Relaxed structures: LiTi3S6

In LiTi3S6, one Ti atom in 12 (site 1 of 2) was replaced by V or Zr. All runs used one cell of 40 atoms, in which the atoms and the lattice relaxed.

V substituting for Ti (site 1 of 2) in LiTi3S6 (P-3m1), 1 in 12, spin-polarized, relaxed in PBE+D3(BJ):
{"group": "P3m1", "cell": {"a": 6.727, "c": 17.125}, "sites": [["Li", "1a", 0, 0, 0.5012], ["Li", "3d", 0.001, 0.5005, 0.5008], ["S", "1b", "1/3", "2/3", 0.0829], ["S", "1b", "1/3", "2/3", 0.409], ["S", "1b", "1/3", "2/3", 0.7614], ["S", "1c", "2/3", "1/3", 0.239], ["S", "1c", "2/3", "1/3", 0.5917], ["S", "1c", "2/3", "1/3", 0.9162], ["S", "3d", 0.1663, 0.3325, 0.5919], ["S", "3d", 0.1666, 0.3331, 0.9163], ["S", "3d", 0.1666, 0.3333, 0.2391], ["S", "3d", 0.3301, 0.1651, 0.7597], ["S", "3d", 0.3334, 0.1667, 0.083], ["S", "3d", 0.3334, 0.1667, 0.409], ["Ti", "1a", 0, 0, 0.3208], ["Ti", "1a", 0, 0, 0.9998], ["Ti", "3d", 0.5, 0.0001, 0.9995], ["Ti", "3d", 0.5001, 0.0001, 0.3207], ["Ti", "3d", 0.5006, 0.0011, 0.6804], ["V", "1a", 0, 0, 0.677]]}

Zr substituting for Ti (site 1 of 2) in LiTi3S6 (P-3m1), 1 in 12, relaxed in PBE+D3(BJ):
{"group": "P3m1", "cell": {"a": 6.774, "c": 17.186}, "sites": [["Li", "1a", 0, 0, 0.4985], ["Li", "3d", 0.5007, 0.0014, 0.4985], ["S", "1b", "1/3", "2/3", 0.0837], ["S", "1b", "1/3", "2/3", 0.4076], ["S", "1b", "1/3", "2/3", 0.7594], ["S", "1c", "2/3", "1/3", 0.2395], ["S", "1c", "2/3", "1/3", 0.5909], ["S", "1c", "2/3", "1/3", 0.9188], ["S", "3d", 0.1666, 0.3332, 0.2394], ["S", "3d", 0.167, 0.3339, 0.9184], ["S", "3d", 0.1704, 0.3408, 0.5888], ["S", "3d", 0.333, 0.1665, 0.0834], ["S", "3d", 0.3333, 0.1667, 0.408], ["S", "3d", 0.3491, 0.1746, 0.7634], ["Ti", "1a", 0, 0, 0.0005], ["Ti", "1a", 0, 0, 0.3202], ["Ti", "3d", 0.0001, 0.5001, 0.0012], ["Ti", "3d", 0.0002, 0.5001, 0.3201], ["Ti", "3d", 0.5001, 0.0003, 0.6788], ["Zr", "1a", 0, 0, 0.6814]]}
